Relaxed structures: W4SSe7

One point defect at a time was put into W4SSe7: Se vacancy (site 2 of 7); S-on-Se antisite (site 6 of 7); S-on-W antisite (site 2 of 4). The perfect cell has 36 atoms. Its lattice was held, and the atoms relaxed.

W4SSe7 (P3m1), relaxed in PBE+D3(BJ) (VASP):
{"group": "P3m1", "cell": {"a": 3.264, "c": 25.418}, "sites": [["S", "1a", 0, 0, 0.9391], ["Se", "1a", 0, 0, 0.3078], ["Se", "1a", 0, 0, 0.4409], ["Se", "1a", 0, 0, 0.8122], ["Se", "1b", "1/3", "2/3", 0.0558], ["Se", "1b", "1/3", "2/3", 0.189], ["Se", "1b", "1/3", "2/3", 0.5598], ["Se", "1b", "1/3", "2/3", 0.693], ["W", "1a", 0, 0, 0.1224], ["W", "1a", 0, 0, 0.6264], ["W", "1b", "1/3", "2/3", 0.3744], ["W", "1b", "1/3", "2/3", 0.8792]]}

A neutral Se vacancy (site 2 of 7) in W4SSe7 (P3m1), 36-atom cell, relaxed in PBE+D3(BJ) (VASP):
{"group": "P31m", "cell": {"a": 5.653, "c": 25.418}, "sites": [["S", "1a", 0, 0, 0.0608], ["S", "2b", "1/3", "2/3", 0.0622], ["Se", "1a", 0, 0, 0.5588], ["Se", "1a", 0, 0, 0.692], ["Se", "2b", "1/3", "2/3", 0.1882], ["Se", "2b", "1/3", "2/3", 0.5588], ["Se", "2b", "1/3", "2/3", 0.692], ["Se", "3c", 0, 0.3326, 0.3066], ["Se", "3c", 0, 0.3333, 0.9442], ["Se", "3c", 0, 0.3333, 0.811], ["Se", "3c", 0, 0.3336, 0.4398], ["W", "1a", 0, 0, 0.3733], ["W", "1a", 0, 0, 0.8776], ["W", "2b", "1/3", "2/3", 0.3731], ["W", "2b", "1/3", "2/3", 0.8776], ["W", "3c", 0, 0.323, 0.1215], ["W", "3c", 0, 0.3333, 0.6254]]}

A neutral S-on-Se antisite (site 6 of 7) in W4SSe7 (P3m1), 36-atom cell, relaxed in PBE+D3(BJ) (VASP):
{"group": "P31m", "cell": {"a": 5.653, "c": 25.418}, "sites": [["S", "1a", 0, 0, 0.8163], ["S", "3c", 0, 0.6665, 0.0605], ["Se", "1a", 0, 0, 0.3071], ["Se", "1a", 0, 0, 0.4403], ["Se", "1a", 0, 0, 0.9443], ["Se", "2b", "1/3", "2/3", 0.3071], ["Se", "2b", "1/3", "2/3", 0.4403], ["Se", "2b", "1/3", "2/3", 0.81], ["Se", "2b", "1/3", "2/3", 0.9427], ["Se", "3c", 0, 0.6664, 0.5596], ["Se", "3c", 0, 0.6667, 0.1875], ["Se", "3c", 0, 0.6674, 0.6928], ["W", "1a", 0, 0, 0.1205], ["W", "1a", 0, 0, 0.626], ["W", "2b", "1/3", "2/3", 0.1205], ["W", "2b", "1/3", "2/3", 0.6262], ["W", "3c", 0, 0.6667, 0.3737], ["W", "3c", 0, 0.671, 0.8765]]}

A neutral S-on-W antisite (site 2 of 4) in W4SSe7 (P3m1), 36-atom cell, relaxed in PBE+D3(BJ) (VASP):
36
Lattice="-4.8959 2.8266 0 -4.8959 -2.8266 0 0 0 25.4184" pbc="T T T"
S -3.192 0.116 1.508
S -4.963 2.701 1.508
S -6.512 -0.012 1.551
W -6.486 -1.84 3.026
W -4.917 0.879 3.026
S -3.945 -1.494 3.075
Se -3.192 0.073 4.749
Se -4.926 2.723 4.749
Se -6.47 -0.037 4.809
Se -8.139 0.927 7.781
Se -4.874 0.928 7.781
Se -1.611 0.926 7.781
W -6.505 -0.016 9.472
W -3.243 -0.015 9.476
W -4.875 2.811 9.476
Se -8.137 0.926 11.168
Se -4.876 0.927 11.169
Se -1.611 0.928 11.169
Se -6.514 -0.011 14.214
Se -3.25 -0.011 14.214
Se -4.882 2.816 14.214
W -8.147 0.932 15.907
W -4.883 0.932 15.907
W -1.619 0.932 15.907
Se -6.515 -0.011 17.601
Se -3.251 -0.011 17.601
Se -4.883 2.816 17.601
Se -8.156 0.937 20.645
Se -4.891 0.937 20.645
Se -1.627 0.936 20.645
W -6.523 -0.006 22.338
W -3.259 -0.005 22.339
W -4.892 2.821 22.339
Se -8.155 0.936 24.032
Se -4.894 0.935 24.032
Se -1.627 0.94 24.032
